Relaxed structures: Rb2PdC2

In Rb2PdC2, a fraction x of the Pd atoms was replaced by Pt. Every composition used one cell of 10 atoms with 2 of these sites, and the atoms and the lattice relaxed.

Rb2PdC2 (P-3m1), relaxed in PBE (CP2K):
{"group": "P-3m1", "cell": {"a": 5.484, "c": 5.306}, "sites": [["C", "2c", 0, 0, 0.38], ["Pd", "1a", 0, 0, 0], ["Rb", "2d", "1/3", "2/3", 0.7199]]}

Rb4PdPtC4 (C2/m), relaxed in PBEsol (VASP):
{"group": "C2/m", "cell": {"a": 13.941, "b": 5.341, "c": 9.249, "beta": 131.56}, "sites": [["C", "4i", 0.1882, 0, 0.1883], ["C", "4i", 0.1896, 0.5, 0.6896], ["Pd", "2d", 0, 0.5, 0.5], ["Pt", "2a", 0, 0, 0], ["Rb", "4i", 0.1383, 0.5, 0.9722], ["Rb", "4i", 0.1384, 0, 0.4712]]}

Rb4PdPtC4 (C2/m), relaxed in PBE (CP2K):
{"group": "C2/m", "cell": {"a": 14.196, "b": 5.486, "c": 9.499, "beta": 131.99}, "sites": [["C", "4i", 0.1884, 0, 0.1884], ["C", "4i", 0.1908, 0.5, 0.6907], ["Pd", "2d", 0, 0.5, 0.5], ["Pt", "2a", 0, 0, 0], ["Rb", "4i", 0.1386, 0.5, 0.9727], ["Rb", "4i", 0.1386, 0, 0.4711]]}
